Magnetic moments of GdNi4Cd2 (I4/mcm)

The starting structure is that of CeNi4Sn2 (I4/mcm), with Ce replaced by Gd, and Sn replaced by Cd.

VASP relaxed the atoms and the lattice in PBE+U, with PBE PAW potentials (Ni_pv, Cd, Gd), a 520 eV cutoff, Gaussian smearing of 0.1 eV, U = 6 eV on Gd f and 5×5×5 k-points along the computed cell's own vectors. The spins are collinear and spin–orbit coupling is left out, so no moment has an orbital part. An atom's moment is the part within a sphere round it, so the atoms' moments needn't add up to the cell's. In a test, a search of spin orders like the one below ended with antiparallel spins for three in four known antiferromagnets, and with parallel ones for seven in eight ferromagnets.

Computing times, on virtual CPUs of a shared server
Method | k-points | Work | Runs | Total CPU time
PBE+U (VASP) | 5×5×5 | 1 cell of 14 atoms, relaxed | 5 | 8.8 h
A total includes any relaxation, mostly from another method's geometry, and further runs for band edges, spin states, other properties or references, whose cells and meshes can differ.

The PBE+U formation energy is against the pure elements, each relaxed by the same method, and has no fitted corrections. In a test on known compounds, such values lay typically 0.05 eV per atom from measured enthalpies, and over 0.18 in one case of ten. It doesn't show whether the crystal is stable against other compounds.

Property | Method and value
Net spin moment of the 14-atom cell | PBE+U gives 14.21 μB
Formation energy | PBE+U gives −0.107 eV/atom
Volume | PBE+U gives 16.63 Å³ per atom

In PBE+U the state given has parallel spins, and no gap or one of under 0.1 eV. Its spins started with sizes of 1.5 μB on Ni and 7 μB on Gd. The crystal was first relaxed from a start with the spin of Gd opposed to those of the 3d metals, and two other patterns of signs were then tried at that geometry. The first state is the one given. The nearest other had antiparallel spins that cancel, and lay 3 meV per atom of Gd above it. So small a difference leaves the true order open. The relaxation kept the symmetry of the atoms and their starting spins. Any distortions of under 0.02 Å were then averaged out.

The crystal is tetragonal, I4/mcm (No. 140), with a = 7.432 Å, c = 8.431 Å. These and the sites are of the conventional cell, and the computed one has 14 atoms.

Element | Site | Position | Spin moment in PBE+U (μB)
Ni | 16l | 0.3577, 0.1423, 0.1789 | −0.04
Cd | 8h | 0.1568, 0.3432, 0 | 0.00
Gd | 4a | 0, 0, 1/4 | 6.92